Relaxed structures: BaSrTi2O6

In BaSrTi2O6, every Sr atom was replaced by Ca, Sn or Pb. Each began in the structure of BaSrTi2O6, and the atoms and the lattice relaxed within its symmetry.

BaCaTi2O6 (Pmm2), relaxed in PBE (GPAW):
{"group": "Pmm2", "cell": {"a": 3.882, "b": 7.78, "c": 4.321}, "sites": [["Ba", "1a", 0, 0, 0.0198], ["Ca", "1b", 0, 0.5, 0.1117], ["O", "1c", 0.5, 0, 0.49], ["O", "1d", 0.5, 0.5, 0.4365], ["O", "2g", 0, 0.2572, 0.4601], ["O", "2h", 0.5, 0.2681, 0.9526], ["Ti", "2h", 0.5, 0.2573, 0.5382]]}

BaSnTi2O6 (Pmm2), relaxed in PBE (GPAW):
{"group": "Pmm2", "cell": {"a": 3.871, "b": 7.627, "c": 5.148}, "sites": [["Ba", "1a", 0, 0, 0.0679], ["O", "1c", 0.5, 0, 0.4497], ["O", "1d", 0.5, 0.5, 0.4339], ["O", "2g", 0, 0.2597, 0.4529], ["O", "2h", 0.5, 0.2266, 0.8939], ["Sn", "1b", 0, 0.5, 0.1967], ["Ti", "2h", 0.5, 0.2437, 0.5589]]}

BaPbTi2O6 (Pmm2), relaxed in PBE (GPAW):
{"group": "Pmm2", "cell": {"a": 3.908, "b": 7.802, "c": 4.597}, "sites": [["Ba", "1a", 0, 0, 0.0393], ["O", "1c", 0.5, 0, 0.4767], ["O", "1d", 0.5, 0.5, 0.4421], ["O", "2g", 0, 0.2532, 0.459], ["O", "2h", 0.5, 0.2474, 0.9326], ["Pb", "1b", 0, 0.5, 0.1199], ["Ti", "2h", 0.5, 0.2501, 0.5493]]}

BaCaTi2O6 (Pm), held on the lattice of BaSrTi2O6, relaxed in PBE (GPAW):
{"group": "Pm", "cell": {"a": 4.034, "b": 3.962, "c": 8.058, "beta": 90.35}, "sites": [["Ba", "1a", 0.0026, 0, 0.497], ["Ca", "1a", 0.0808, 0, 0.9905], ["O", "1a", 0.4671, 0, 0.2453], ["O", "1a", 0.4786, 0, 0.7692], ["O", "1b", 0.4548, 0.5, 0.0055], ["O", "1b", 0.4897, 0.5, 0.5144], ["O", "1b", 0.9697, 0.5, 0.2437], ["O", "1b", 0.9776, 0.5, 0.7707], ["Ti", "1b", 0.5155, 0.5, 0.2327], ["Ti", "1b", 0.5236, 0.5, 0.751]]}
